Mo2NbN3 (Immm)

This crystal was derived from Ti2NbN3 (Immm; itself made from TiN by substitution) by replacing Ti by Mo.

The geometry is from PBE (VASP, 520 eV cutoff) under symmetry constraints.

Computing times, on virtual CPUs of a shared server
Method | k-points | One run
PBE (VASP) | 13×13×13 | 3.6 min on 2 CPUs
SCAN (VASP) | 13×13×13 | 3.8 min on 6 CPUs
One run is the wall time to compute the 6-atom cell from scratch, at fixed geometry with those k-points, plus any analysis of its bands, orbitals and charges, which differs between methods.

A machine-learned potential finds that this structure, once disturbed, distorts and gains at least 128 meV per atom. The density of states is a broadened average over interpolated bands, and can be 20% or more from the value at the Fermi level itself.

The crystal is orthorhombic (Immm). Its primitive cell in fractional coordinates:
a, b, c = 3.281, 4.34, 5.152 Å; α, β, γ = 114.91°, 71.43°, 90°
N 0.1733 0.3267 0.6535
N 0.8267 0.6733 0.3465
N 0.5 0 0
Mo 0.1579 0.8421 0.6842
Mo 0.8421 0.1579 0.3158
Nb 0.5 0.5 0

Property | PBE
Formation energy (eV/atom) | −0.386
Volume per atom (Å³) | 10.38
Density of states at E_F (states/eV per atom) | 0.61

It has no band gap in PBE, and the states at the Fermi level are mainly Mo d. The machine-learned potential MACE-MPA-0 has no result, as it relaxes the crystal to another structure.